Relaxed structures: AuInTe2

Films of AuInTe2 with (11-20) faces were cut to different thicknesses. Each has the bulk's composition, and bare surfaces. Indices refer to the conventional cell of the ordered crystal (P3m1). The in-plane lattice was held at the bulk's, and all atoms relaxed.

The (11-20) surface of AuInTe2 (P3m1), 6.8 Å film, relaxed in PBEsol (VASP):
12
Lattice="7.3554 0 0 0 7.8665 0 0 0 17.5378" pbc="T T F"
Te 4.366 7.081 6.178
Te 1.291 3.863 6.567
In 6.645 5.773 7.034
Au 3.997 4.678 7.26
In 0.141 2.463 8.769
Te 4.636 2.582 8.769
Te 0.88 7.533 8.769
Au 3.95 7.563 8.769
Au 3.997 4.678 10.278
In 6.645 5.773 10.504
Te 1.291 3.863 10.971
Te 4.366 7.081 11.36

The (11-20) surface of AuInTe2 (P3m1), 9.1 Å film, relaxed in PBEsol (VASP):
16
Lattice="7.3554 0 0 0 7.8665 0 0 0 19.8067" pbc="T T F"
Te 4.367 6.993 5.938
Te 1.211 4.017 6.765
In 6.561 5.937 7.193
Au 3.961 4.745 7.37
Au 4.12 7.434 8.57
Te 1.005 7.714 8.643
In 7.325 2.526 8.794
Te 4.492 2.589 8.792
Te 4.492 6.522 11.015
In 7.325 6.459 11.012
Au 4.12 3.501 11.237
Te 1.005 3.781 11.164
Au 3.961 0.811 12.437
In 6.561 2.004 12.614
Te 1.211 0.084 13.042
Te 4.367 3.06 13.869
